Relaxed structures: InCl3

In a sheet of InCl3, a fraction x of the In atoms was replaced by Ga. Every composition used one cell of 8 atoms with 2 of these sites, and the atoms and the in-plane lattice relaxed.

A sheet of InCl3, relaxed in LDA (GPAW):
8
Lattice="-3.148 5.4562 0 -3.1512 -5.4543 0 0 0 15.9636" pbc="T T F"
Cl -3.78 -2.726 6.548
Cl -0.473 -0.818 6.548
Cl -3.622 0.82 6.548
In -4.725 -0.908 7.982
In -1.575 0.91 7.982
Cl -2.678 -4.636 9.415
Cl -2.677 -0.818 9.415
Cl -2.519 2.728 9.415

A sheet of InCl3, relaxed in HSEsol (VASP):
8
Lattice="-3.2087 5.5614 0 -3.212 -5.5595 0 0 0 15.9636" pbc="T T F"
Cl -3.908 -2.779 6.55
Cl -0.454 -0.786 6.55
Cl -3.664 0.787 6.55
In -4.816 -0.925 7.982
In -1.605 0.927 7.982
Cl -2.758 -4.773 9.413
Cl -2.757 -0.785 9.413
Cl -2.512 2.781 9.413

A sheet of InCl3, relaxed in BLYP+D3 (SIESTA):
8
Lattice="-3.2708 5.6691 0 -3.2742 -5.6671 0 0 0 15.9636" pbc="T T F"
Cl -3.906 -2.833 6.493
Cl -0.502 -0.869 6.493
Cl -3.774 0.87 6.493
In -4.909 -0.943 7.982
In -1.636 0.945 7.982
Cl -2.772 -4.799 9.471
Cl -2.771 -0.868 9.471
Cl -2.639 2.835 9.471

A sheet of InGaCl6, relaxed in HSE06 (VASP):
8
Lattice="-3.1511 5.4615 0 -3.1543 -5.4597 0 0 0 15.7932" pbc="T T F"
Cl -3.853 -2.828 6.506
Cl -0.524 -0.709 6.506
Cl -3.505 0.81 6.506
In -4.729 -0.909 7.897
Ga -1.576 0.911 7.897
Cl -2.801 -4.651 9.287
Cl -2.629 -0.709 9.287
Cl -2.452 2.632 9.287

A sheet of InGaCl6, relaxed in PBEsol (VASP):
8
Lattice="-3.1198 5.4073 0 -3.123 -5.4054 0 0 0 15.7932" pbc="T T F"
Cl -3.791 -2.802 6.501
Cl -0.533 -0.722 6.501
Cl -3.48 0.823 6.501
In -4.682 -0.9 7.897
Ga -1.56 0.902 7.897
Cl -2.764 -4.583 9.293
Cl -2.589 -0.721 9.293
Cl -2.452 2.604 9.293

A sheet of InGaCl6, relaxed in r2SCAN (VASP):
8
Lattice="-3.1322 5.4289 0 -3.1355 -5.4271 0 0 0 15.7932" pbc="T T F"
Cl -3.804 -2.813 6.503
Cl -0.536 -0.727 6.503
Cl -3.496 0.829 6.503
In -4.701 -0.903 7.897
Ga -1.567 0.905 7.897
Cl -2.773 -4.599 9.291
Cl -2.598 -0.727 9.291
Cl -2.464 2.614 9.291

A sheet of InGaCl6, relaxed in LDA (GPAW):
8
Lattice="-3.0606 5.3047 0 -3.0637 -5.3029 0 0 0 15.7932" pbc="T T F"
Cl -3.681 -2.744 6.509
Cl -0.538 -0.744 6.509
Cl -3.438 0.839 6.509
In -4.594 -0.883 7.897
Ga -1.531 0.884 7.897
Cl -2.688 -4.465 9.284
Cl -2.525 -0.743 9.284
Cl -2.444 2.559 9.284

A sheet of InGaCl6, relaxed in HSEsol (VASP):
8
Lattice="-3.1075 5.3861 0 -3.1107 -5.3843 0 0 0 15.7932" pbc="T T F"
Cl -3.782 -2.791 6.515
Cl -0.528 -0.715 6.515
Cl -3.464 0.815 6.515
In -4.664 -0.896 7.897
Ga -1.554 0.898 7.897
Cl -2.755 -4.57 9.278
Cl -2.582 -0.714 9.278
Cl -2.436 2.594 9.278

A sheet of InGaCl6, relaxed in BLYP+D3 (SIESTA):
8
Lattice="-3.1853 5.5209 0 -3.1886 -5.519 0 0 0 15.7932" pbc="T T F"
Cl -3.818 -2.852 6.454
Cl -0.562 -0.787 6.454
Cl -3.588 0.882 6.454
In -4.781 -0.919 7.897
Ga -1.593 0.92 7.897
Cl -2.787 -4.638 9.339
Cl -2.625 -0.787 9.339
Cl -2.556 2.668 9.339

A sheet of GaCl3, relaxed in HSE06 (VASP):
8
Lattice="-3.0442 5.2763 0 -3.0473 -5.2745 0 0 0 15.69" pbc="T T F"
Cl -3.729 -2.637 6.491
Cl -0.421 -0.728 6.491
Cl -3.466 0.729 6.491
Ga -4.569 -0.878 7.845
Ga -1.523 0.88 7.845
Cl -2.627 -4.547 9.199
Cl -2.626 -0.727 9.199
Cl -2.363 2.638 9.199

A sheet of GaCl3, relaxed in r2SCAN (VASP):
8
Lattice="-3.0205 5.2352 0 -3.0236 -5.2334 0 0 0 15.69" pbc="T T F"
Cl -3.675 -2.616 6.488
Cl -0.43 -0.744 6.488
Cl -3.451 0.745 6.488
Ga -4.533 -0.871 7.845
Ga -1.511 0.873 7.845
Cl -2.594 -4.49 9.202
Cl -2.593 -0.743 9.202
Cl -2.369 2.618 9.202

A sheet of GaCl3, relaxed in BLYP+D3 (SIESTA):
8
Lattice="-3.0904 5.3564 0 -3.0935 -5.3545 0 0 0 15.69" pbc="T T F"
Cl -3.722 -2.677 6.439
Cl -0.458 -0.793 6.439
Cl -3.55 0.795 6.439
Ga -4.638 -0.891 7.845
Ga -1.546 0.893 7.845
Cl -2.635 -4.561 9.251
Cl -2.634 -0.793 9.251
Cl -2.462 2.678 9.251
